Relaxed structures: CuBiF4

In CuBiF4, every F atom was replaced by H, Cl or Br. Each began in the structure of CuBiF4, and the atoms and the lattice relaxed within its symmetry.

CuBiF4 (R-3m), unstable to distortion according to a learned potential, relaxed in MS2 (VASP):
{"group": "R-3m", "cell": {"a": 4.028, "c": 17.813}, "sites": [["Bi", "3b", 0, 0, 0.5], ["Cu", "3a", 0, 0, 0], ["F", "6c", 0, 0, 0.1324], ["F", "6c", 0, 0, 0.3746]]}

CuBiH4 (R-3m), unstable to distortion according to a learned potential, relaxed in PBE (VASP):
{"group": "R-3m", "cell": {"a": 3.227, "c": 21.042}, "sites": [["Bi", "3b", 0, 0, 0.5], ["Cu", "3a", 0, 0, 0], ["H", "6c", 0, 0, 0.077], ["H", "6c", 0, 0, 0.3325]]}

CuBiH4 (R-3m), unstable to distortion according to a learned potential, relaxed in MS2 (VASP):
{"group": "R-3m", "cell": {"a": 3.176, "c": 20.713}, "sites": [["Bi", "3b", 0, 0, 0.5], ["Cu", "3a", 0, 0, 0], ["H", "6c", 0, 0, 0.0776], ["H", "6c", 0, 0, 0.3324]]}

CuBiCl4 (R-3m), unstable to distortion according to a learned potential, relaxed in PBE (VASP):
{"group": "R-3m", "cell": {"a": 5.266, "c": 18.787}, "sites": [["Bi", "3b", 0, 0, 0.5], ["Cl", "6c", 0, 0, 0.1203], ["Cl", "6c", 0, 0, 0.3617], ["Cu", "3a", 0, 0, 0]]}

CuBiCl4 (R-3m), unstable to distortion according to a learned potential, relaxed in MS2 (VASP):
{"group": "R-3m", "cell": {"a": 5.147, "c": 18.695}, "sites": [["Bi", "3b", 0, 0, 0.5], ["Cl", "6c", 0, 0, 0.1207], ["Cl", "6c", 0, 0, 0.3618], ["Cu", "3a", 0, 0, 0]]}

CuBiBr4 (R-3m), unstable to distortion according to a learned potential, relaxed in PBE (VASP):
{"group": "R-3m", "cell": {"a": 5.655, "c": 19.406}, "sites": [["Bi", "3b", 0, 0, 0.5], ["Br", "6c", 0, 0, 0.1223], ["Br", "6c", 0, 0, 0.3585], ["Cu", "3a", 0, 0, 0]]}

CuBiBr4 (R-3m), unstable to distortion according to a learned potential, relaxed in MS2 (VASP):
{"group": "R-3m", "cell": {"a": 5.548, "c": 19.102}, "sites": [["Bi", "3b", 0, 0, 0.5], ["Br", "6c", 0, 0, 0.1231], ["Br", "6c", 0, 0, 0.3576], ["Cu", "3a", 0, 0, 0]]}
